Tetragonal Ge4S3Se from first principles

This crystal was modelled from Pb4S3Se (I4/mmm) by replacing Pb by Ge.

Method
Our DFT code relaxed the cell in r2SCAN, with our DFT code's soft PAW datasets, plane waves to 500 eV, Gaussian smearing of 0.1 eV. That geometry also served for the hybrid r2SCAN50+SOC (our DFT code). A copy was also relaxed with PBEsol (GPAW) and the machine-learned potential PET-MAD-S 1.6.

Computing times, on virtual CPUs of a shared AMD EPYC server
Method | k-points | One run
r2SCAN (our DFT code) | 9×9×9 | 76 s on 1 CPU
r2SCAN (GPAW) | 9×9×9 | not given
PBEsol (GPAW) | 9×9×9 | not given
r2SCAN+SOC (our DFT code) | 9×9×9 | 75 s on 2 CPUs
TASK (GPAW) | 9×9×9 | not given
HSE06 (our DFT code) | 5×5×5 | 41 s on 2 CPUs
r2SCAN50+SOC (our DFT code) | 5×5×5 | 3.5 min on 12 CPUs
PET-MAD-S 1.6 | n/a | under 1 s on 1 CPU
One run is the wall time to compute the 8-atom cell from scratch, at fixed geometry with those k-points, plus any analysis of its bands, orbitals and charges, which differs between methods.

A machine-learned potential finds that this structure, once disturbed, distorts and gains at least 28 meV per atom. The formation energy's elemental references include the S8 molecule. r2SCAN50 is a global hybrid on r2SCAN. r2SCAN50 typically makes a semiconductor's gap 2.2 eV too wide.

Structure
data_Ge4S3Se
_symmetry_space_group_name_H-M 'I4/mmm'
_symmetry_Int_Tables_number 139
_cell_length_a 5.458
_cell_length_b 5.458
_cell_length_c 10.902
_cell_angle_alpha 90
_cell_angle_beta 90
_cell_angle_gamma 90
loop_
_atom_site_label
_atom_site_fract_x
_atom_site_fract_y
_atom_site_fract_z
S1 0 0 0.5
S2 0 0.5 0.25
Se1 0 0 0
Ge1 0 0.5 0
Ge2 0 0 0.256

Stability
At 0 K, PET-MAD-S 1.6 finds it unstable, with imaginary vibration at the zone centre (down to 150i cm⁻¹).

Properties
Method | Band gap (eV) | Formation energy (eV/atom) | Volume per atom (Å³)
r2SCAN | 0.00 | −0.143 | 20.29
PBEsol | 0.00 | −0.278 | 19.61
r2SCAN50+SOC | 1.23 | n/a | n/a
PET-MAD-S 1.6 | n/a | −0.155 | 20.56

It has no band gap in r2SCAN.